Relaxed structures: Sn2Si6C5Ge3

Shear strain was applied to Sn2Si6C5Ge3 between [1-100] and [0001]. The strain is the decrease of the right angle between them, in hundredths of a radian. Indices refer to the conventional cell of the ordered crystal (P3m1). Only the atoms relaxed in the strained cells.

Sn2Si6C5Ge3 (P3m1), +1.5% shear strain between [1-100] and [0001], relaxed in rev-vdW-DF2 (VASP):
{"group": "Cm", "cell": {"a": 5.697, "b": 3.289, "c": 26.343, "beta": 90.86}, "sites": [["C", "2a", 0.1613, 0.5, 0.0203], ["C", "2a", 0.1734, 0.5, 0.2096], ["C", "2a", 0.1864, 0.5, 0.4653], ["C", "2a", 0.3341, 0, 0.115], ["C", "2a", 0.4886, 0.5, 0.925], ["Ge", "2a", 0.0141, 0, 0.3306], ["Ge", "2a", 0.1483, 0.5, 0.8117], ["Ge", "2a", 0.3095, 0, 0.6675], ["Si", "2a", 0.1538, 0.5, 0.9028], ["Si", "2a", 0.1659, 0.5, 0.0925], ["Si", "2a", 0.1776, 0.5, 0.2818], ["Si", "2a", 0.3117, 0, 0.76], ["Si", "2a", 0.3387, 0, 0.1873], ["Si", "2a", 0.4933, 0.5, 0.9977], ["Sn", "2a", 0.0176, 0, 0.434], ["Sn", "2a", 0.1923, 0.5, 0.5509]]}

Sn2Si6C5Ge3 (P3m1), +3% shear strain between [1-100] and [0001], relaxed in rev-vdW-DF2 (VASP):
{"group": "Cm", "cell": {"a": 5.697, "b": 3.289, "c": 26.345, "beta": 91.72}, "sites": [["C", "2a", 0.1542, 0.5, 0.0203], ["C", "2a", 0.1796, 0.5, 0.2097], ["C", "2a", 0.2143, 0.5, 0.4652], ["C", "2a", 0.3336, 0, 0.115], ["C", "2a", 0.4748, 0.5, 0.925], ["Ge", "2a", 0.029, 0, 0.3306], ["Ge", "2a", 0.1268, 0.5, 0.8117], ["Ge", "2a", 0.2777, 0, 0.6675], ["Si", "2a", 0.1385, 0.5, 0.9028], ["Si", "2a", 0.1638, 0.5, 0.0925], ["Si", "2a", 0.189, 0.5, 0.2819], ["Si", "2a", 0.2867, 0, 0.76], ["Si", "2a", 0.3433, 0, 0.1873], ["Si", "2a", 0.4845, 0.5, 0.9977], ["Sn", "2a", 0.0432, 0, 0.4339], ["Sn", "2a", 0.2277, 0.5, 0.5509]]}

Sn2Si6C5Ge3 (P3m1), +4.5% shear strain between [1-100] and [0001], relaxed in rev-vdW-DF2 (VASP):
{"group": "Cm", "cell": {"a": 5.698, "b": 3.289, "c": 26.349, "beta": 92.58}, "sites": [["C", "2a", 0.148, 0.5, 0.0203], ["C", "2a", 0.1865, 0.5, 0.2097], ["C", "2a", 0.2393, 0.5, 0.4653], ["C", "2a", 0.3341, 0, 0.1149], ["C", "2a", 0.4618, 0.5, 0.925], ["Ge", "2a", 0.0442, 0, 0.3305], ["Ge", "2a", 0.1057, 0.5, 0.8117], ["Ge", "2a", 0.2459, 0, 0.6675], ["Si", "2a", 0.1241, 0.5, 0.9028], ["Si", "2a", 0.1628, 0.5, 0.0925], ["Si", "2a", 0.2013, 0.5, 0.2818], ["Si", "2a", 0.2623, 0, 0.76], ["Si", "2a", 0.3487, 0, 0.1873], ["Si", "2a", 0.4768, 0.5, 0.9977], ["Sn", "2a", 0.066, 0, 0.4339], ["Sn", "2a", 0.2594, 0.5, 0.5511]]}
